Crystal record: In2AlAs2Sb (P-3m1)

In2AlAs2Sb was built from In2AlP2Sb (P-3m1; itself made from InP by substitution) by replacing P by As.

How was it computed?
The geometry is from r2SCAN (our DFT code, 500 eV cutoff) under symmetry constraints. Single-point runs followed with RPA@r2SCAN (VASP). Values from PBEsol (VASP) and the machine-learned potential PET-OMat-S follow a separate relaxation.

Computing times, on virtual CPUs of a shared Intel Xeon server
Method | k-points | One run
r2SCAN (our DFT code) | 12×12×4 | 4.7 min on 2 CPUs
r2SCAN (GPAW) | 12×12×4 | not given
PBEsol (VASP) | 12×12×4 | not given
SCAN (VASP) | 12×12×4 | not given
TASK (VASP) | 12×12×4 | not given
HSE06 (our DFT code) | 10×10×3 | 2.7 min on 4 CPUs
RPA@r2SCAN (VASP) | n/a | not given
PET-OMat-S | n/a | under 1 s on 1 CPU
One run is the wall time to compute the 6-atom cell from scratch, at fixed geometry with those k-points, plus any analysis of its bands, orbitals and charges, which differs between methods. The RPA's time for a cell covers about twenty starts of its program, on the primitive cell and several k-meshes, which count as one run.

The RPA's numerical error is about 5 meV per atom in a crystal with a clear gap and 15 in one without, or at times three times that, so it doesn't resolve smaller differences. The density of states is a broadened average over interpolated bands, and can be 20% or more from the value at the Fermi level itself.

Where are the atoms?
The crystal is trigonal (P-3m1). Its primitive cell in extended XYZ format, in Å:
6
Lattice="3.9444 0 0 -1.9722 3.4159 0 0 0 10.2518" pbc="T T T"
Al 0 0 0
As 1.972 1.139 1.413
As 0 2.277 8.839
In 1.972 1.139 7.175
In 0 2.277 3.077
Sb 0 0 5.126

What does the calculation predict?
Formation energy (eV/atom): r2SCAN gives −0.130, PBEsol gives −0.080, RPA@r2SCAN gives −0.126, PET-OMat-S gives −0.054
Volume per atom (Å³): r2SCAN gives 23.02, PBEsol gives 22.66, PET-OMat-S gives 23.63
Bulk modulus (GPa): PET-OMat-S gives 57
Density of states at E_F (states/eV per atom): r2SCAN gives 0.41, PBEsol gives 0.46

It has no band gap in r2SCAN, and the states at the Fermi level are mainly Sb p and As p. It has none in HSE06 either.

What is known of its stability?
At 0 K, PET-OMat-S finds no imaginary vibration in a supercell of 24 atoms.